Relaxed structures: Zr5Si3

The amount of Ca in Zr5Si3 was varied, by putting it in place of one Zr atom (8-fold site) in cells of 32 and 16 atoms. In each cell the atoms and the lattice relaxed.

Ca substituting for Zr (8-fold site) in Zr5Si3 (P63/mcm), 5% Ca, relaxed in r2SCAN:
{"group": "P312", "cell": {"a": 8.012, "c": 11.215}, "sites": [["Ca", "1c", "1/3", "2/3", 0], ["Si", "6l", 0.0005, 0.3885, 0.376], ["Si", "6l", 0.3884, 0.0039, 0.8704], ["Zr", "1d", "1/3", "2/3", 0.5], ["Zr", "1e", "2/3", "1/3", 0], ["Zr", "1f", "2/3", "1/3", 0.5], ["Zr", "2h", "1/3", "2/3", 0.2521], ["Zr", "2i", "2/3", "1/3", 0.2519], ["Zr", "6l", 0.2524, 0.0009, 0.1278], ["Zr", "6l", 0.2544, 0.0006, 0.6227]]}

Ca substituting for Zr (8-fold site) in Zr5Si3 (P63/mcm), 5% Ca, relaxed in PBEsol:
{"group": "P312", "cell": {"a": 7.948, "c": 11.08}, "sites": [["Ca", "1c", "1/3", "2/3", 0], ["Si", "6l", 0.0006, 0.3897, 0.3759], ["Si", "6l", 0.3899, 0.004, 0.8708], ["Zr", "1d", "1/3", "2/3", 0.5], ["Zr", "1e", "2/3", "1/3", 0], ["Zr", "1f", "2/3", "1/3", 0.5], ["Zr", "2h", "1/3", "2/3", 0.2517], ["Zr", "2i", "2/3", "1/3", 0.2519], ["Zr", "6l", 0.2512, 0.0007, 0.1274], ["Zr", "6l", 0.2533, 0.0005, 0.6231]]}

Ca substituting for Zr (8-fold site) in Zr5Si3 (P63/mcm), 5% Ca, relaxed in r2SCAN+SOC:
{"group": "P312", "cell": {"a": 8.011, "c": 11.214}, "sites": [["Ca", "1c", "1/3", "2/3", 0], ["Si", "6l", 0.0005, 0.3885, 0.376], ["Si", "6l", 0.3885, 0.0039, 0.8704], ["Zr", "1d", "1/3", "2/3", 0.5], ["Zr", "1e", "2/3", "1/3", 0], ["Zr", "1f", "2/3", "1/3", 0.5], ["Zr", "2h", "1/3", "2/3", 0.2521], ["Zr", "2i", "2/3", "1/3", 0.2519], ["Zr", "6l", 0.2523, 0.0009, 0.1278], ["Zr", "6l", 0.2544, 0.0006, 0.6227]]}

Ca substituting for Zr (8-fold site) in Zr5Si3 (P63/mcm), 5% Ca, relaxed in HSE06:
{"group": "P312", "cell": {"a": 7.984, "c": 11.178}, "sites": [["Ca", "1c", "1/3", "2/3", 0], ["Si", "6l", 0.0004, 0.3889, 0.3761], ["Si", "6l", 0.389, 0.004, 0.8704], ["Zr", "1d", "1/3", "2/3", 0.5], ["Zr", "1e", "2/3", "1/3", 0], ["Zr", "1f", "2/3", "1/3", 0.5], ["Zr", "2h", "1/3", "2/3", 0.2524], ["Zr", "2i", "2/3", "1/3", 0.2519], ["Zr", "6l", 0.2521, 0.001, 0.1279], ["Zr", "6l", 0.2542, 0.0006, 0.6226]]}

Ca substituting for Zr (8-fold site) in Zr5Si3 (P63/mcm), 10% Ca, relaxed in r2SCAN:
{"group": "P312", "cell": {"a": 8.011, "c": 5.664}, "sites": [["Ca", "1c", "1/3", "2/3", 0], ["Si", "6l", 0.3887, 0.0034, 0.7426], ["Zr", "1d", "1/3", "2/3", 0.5], ["Zr", "1e", "2/3", "1/3", 0], ["Zr", "1f", "2/3", "1/3", 0.5], ["Zr", "6l", 0.2534, 0.001, 0.2527]]}

Ca substituting for Zr (8-fold site) in Zr5Si3 (P63/mcm), 10% Ca, relaxed in PBEsol:
{"group": "P312", "cell": {"a": 7.948, "c": 5.593}, "sites": [["Ca", "1c", "1/3", "2/3", 0], ["Si", "6l", 0.3901, 0.0035, 0.7429], ["Zr", "1d", "1/3", "2/3", 0.5], ["Zr", "1e", "2/3", "1/3", 0], ["Zr", "1f", "2/3", "1/3", 0.5], ["Zr", "6l", 0.2521, 0.0009, 0.2525]]}

Ca substituting for Zr (8-fold site) in Zr5Si3 (P63/mcm), 10% Ca, relaxed in r2SCAN+SOC:
{"group": "P312", "cell": {"a": 8.011, "c": 5.664}, "sites": [["Ca", "1a", 0, 0, 0], ["Si", "6l", 0.3367, 0.0553, 0.2574], ["Zr", "1b", 0, 0, 0.5], ["Zr", "1e", "2/3", "1/3", 0], ["Zr", "1f", "2/3", "1/3", 0.5], ["Zr", "6l", 0.0799, 0.4142, 0.7473]]}

Ca substituting for Zr (8-fold site) in Zr5Si3 (P63/mcm), 10% Ca, relaxed in HSE06:
{"group": "P312", "cell": {"a": 7.984, "c": 5.644}, "sites": [["Ca", "1c", "1/3", "2/3", 0], ["Si", "6l", 0.3892, 0.0036, 0.743], ["Zr", "1d", "1/3", "2/3", 0.5], ["Zr", "1e", "2/3", "1/3", 0], ["Zr", "1f", "2/3", "1/3", 0.5], ["Zr", "6l", 0.2533, 0.001, 0.2524]]}
